Relaxed structures: ZrO2

One point defect at a time was put into ZrO2: O vacancy; H interstitial. The perfect cell has 24 atoms. Its lattice was held, and the atoms relaxed.

A neutral O vacancy in ZrO2 (P42/mnm), 24-atom cell, relaxed in r2SCAN (VASP):
{"group": "Imm2", "cell": {"a": 6.887, "b": 13.04, "c": 6.887}, "sites": [["O", "2a", 0, 0, 0.3065], ["O", "2a", 0, 0, 0.6958], ["O", "2b", 0, 0.5, 0.3138], ["O", "4d", 0, 0.2487, 0.3046], ["O", "4d", 0, 0.2489, 0.6944], ["O", "8e", 0.1935, 0.3763, 0.9981], ["O", "8e", 0.1953, 0.1257, 0.0003], ["Zr", "2a", 0, 0, 0.003], ["Zr", "2b", 0, 0.5, 0.9957], ["Zr", "4d", 0, 0.1245, 0.5006], ["Zr", "4d", 0, 0.25, 0.9993], ["Zr", "4d", 0, 0.3741, 0.4997]]}

A neutral H interstitial in ZrO2 (P42/mnm), 24-atom cell, spin-polarized, relaxed in r2SCAN (VASP):
25
Lattice="-4.87 4.87 0 -4.87 -4.87 0 4.87 0 6.5198" pbc="T T T"
Zr -2.561 -2.423 0.089
O -8.779 -0.91 0.061
O -3.959 -0.861 0.093
O -5.987 0.886 0.072
O -1.075 0.88 0.082
O -3.643 -3.281 1.695
H -5.363 -2.269 1.695
O -6.149 -1.676 1.695
O -1.503 -1.582 1.695
Zr -0.058 -0.095 1.695
Zr -4.899 0.188 1.695
O -3.494 1.629 1.695
Zr -2.561 -2.423 3.302
O -3.959 -0.861 3.297
O 0.961 -0.91 3.329
O -5.987 0.886 3.319
O -1.075 0.88 3.308
Zr -2.53 2.377 3.425
O -1.522 -1.549 4.935
O 1.33 1.519 4.939
Zr -4.975 -0.028 4.954
Zr -0.105 -0.028 4.956
O -3.54 1.519 4.971
O -1.522 3.321 4.975
Zr 2.34 2.377 6.485

A neutral H interstitial in ZrO2 (P42/mnm), 24-atom cell, spin-polarized, relaxed in PBEsol (VASP):
25
Lattice="-4.8537 4.8537 0 -4.8537 -4.8537 0 4.8537 0 6.4862" pbc="T T T"
Zr -2.562 -2.418 0.084
O -8.737 -0.893 0.061
O -3.941 -0.847 0.093
O -5.986 0.871 0.07
O -1.08 0.867 0.082
O -3.674 -3.24 1.686
H -5.286 -2.29 1.686
O -6.099 -1.692 1.686
O -1.502 -1.589 1.686
Zr -0.066 -0.103 1.686
Zr -4.887 0.188 1.686
O -3.491 1.639 1.686
Zr -2.562 -2.418 3.289
O 0.97 -0.893 3.312
O -3.941 -0.847 3.28
O -5.986 0.871 3.302
O -1.08 0.867 3.29
Zr -2.511 2.377 3.4
O -1.51 -1.553 4.902
Zr -4.958 -0.025 4.928
Zr -0.104 -0.025 4.931
O -3.536 1.525 4.938
O 1.318 1.525 4.921
O -1.51 3.301 4.957
Zr 2.343 2.377 6.459
